Tetragonal ZrTiMo2Si2 from first principles

This crystal was built from ZrTaSi (P4/nmm) by replacing 50% of the Zr by Ti in an ordered pattern, then replacing Ta by Mo.

r2SCAN: meta-GGA DFT (our DFT code), gave the structure
HSE06: hybrid DFT (our DFT code), relaxed for itself
PBEsol: plane-wave DFT (our DFT code), relaxed for itself
PET-MAD-S 1.6: machine-learned potential, relaxed for itself

Computing times, on virtual CPUs of a shared AMD EPYC server
Method | k-points | One run
r2SCAN (our DFT code) | 11×11×6 | 51 s on 1 CPU
PBEsol (our DFT code) | 11×11×6 | 34 s on 1 CPU
r2SCAN-L (VASP) | 11×11×6 | not given
revTPSS (VASP) | 11×11×6 | not given
HSE06 (our DFT code) | 9×9×5 | 53 s on 4 CPUs
PET-MAD-S 1.6 | n/a | under 1 s on 1 CPU
One run is the wall time to compute the 6-atom cell from scratch, at fixed geometry with those k-points, plus any analysis of its bands, orbitals and charges, which differs between methods.

HSE06 tends to make a metal's bands too wide and its moments too large, so a GGA is often nearer to measurement. The density of states is a broadened average over interpolated bands, and can be 20% or more from the value at the Fermi level itself.

The crystal is tetragonal (P4mm). Its primitive cell in JSON:
{"lattice_angstrom": [[3.7055, 0.0, 0.0], [0.0, 3.7055, 0.0], [0.0, 0.0, 7.1298]], "species": ["Si", "Si", "Ti", "Zr", "Mo", "Mo"], "fractional": [[0.5, 0.0, 0.7345], [0.0, 0.5, 0.2656], [0.5, 0.0, 0.355], [0.0, 0.5, 0.6397], [0.0, 0.0, 0.0026], [0.5, 0.5, 0.0026]]}

At 0 K, r2SCAN finds no imaginary vibration at the zone centre, though PBEsol finds it unstable against strain.

Method | Formation energy (eV/atom) | Volume per atom (Å³) | Density of states at E_F (states/eV per atom) | Highest phonon at Γ (cm⁻¹)
r2SCAN | −0.583 | 16.32 | 0.60 | 396
HSE06 | −0.605 | 16.12 | 0.50 | 406
PBEsol | −0.603 | 15.98 | 0.65 | 397
PET-MAD-S 1.6 | −0.601 | 16.33 | n/a | 387

It has no band gap in r2SCAN, and the states at the Fermi level are mainly Mo d and Ti d. It has none in HSE06 either.